YRh2Zn4 (P42/mnm)

The starting structure is a calculated one from the Alexandria database (agm006027574).

How was it computed?
Our DFT code relaxed the cell in r2SCAN, with our DFT code's soft PAW datasets, plane waves to 500 eV, Gaussian smearing of 0.1 eV. That geometry also served for the hybrid HSE06 (our DFT code). A copy was also relaxed with PBEsol (our DFT code) and the machine-learned potential PET-OMat-S.

Computing times, on virtual CPUs of a shared AMD EPYC server
Method | k-points | One run
r2SCAN (our DFT code) | 4×4×8 | 86 s on 1 CPU
r2SCAN (VASP) | 4×4×8 | not given
PBEsol (our DFT code) | 4×4×8 | 62 s on 1 CPU
r2SCAN+SOC (our DFT code) | 4×4×8 | 2.4 min on 2 CPUs
HSE06 (our DFT code) | 4×4×8 | 2.7 min on 8 CPUs
PET-OMat-S | n/a | under 1 s on 1 CPU
One run is the wall time to compute the 14-atom cell from scratch, at fixed geometry with those k-points, plus any analysis of its bands, orbitals and charges, which differs between methods.

HSE06 tends to make a metal's bands too wide and its moments too large, so a GGA is often nearer to measurement. The density of states is a broadened average over interpolated bands, and can be 20% or more from the value at the Fermi level itself.

What does the calculation predict?
Formation energy (eV/atom): r2SCAN gives −0.512, PBEsol gives −0.447, PET-OMat-S gives −0.469
Volume per atom (Å³): r2SCAN gives 16.19, PBEsol gives 15.93, PET-OMat-S gives 16.80
Bulk modulus (GPa): PBEsol gives 124, PET-OMat-S gives 105
Density of states within 0.4 eV of E_F (states/eV per atom): r2SCAN gives 0.41, HSE06 gives 0.35, PBEsol gives 0.44
Highest phonon at Γ (cm⁻¹): PBEsol gives 247, PET-OMat-S gives 227

It has no band gap in r2SCAN. It has none in HSE06 either.

What is known of its stability?
At 0 K, PBEsol finds no imaginary vibration at the zone centre.

Where are the atoms?
The crystal is tetragonal, P42/mnm (No. 136), with a = 7.406 Å, c = 4.133 Å. Its sites are Zn 8i (0.145, 0.597, 0); Y 2a (0, 0, 0); Rh 4f (0.281, 0.281, 0).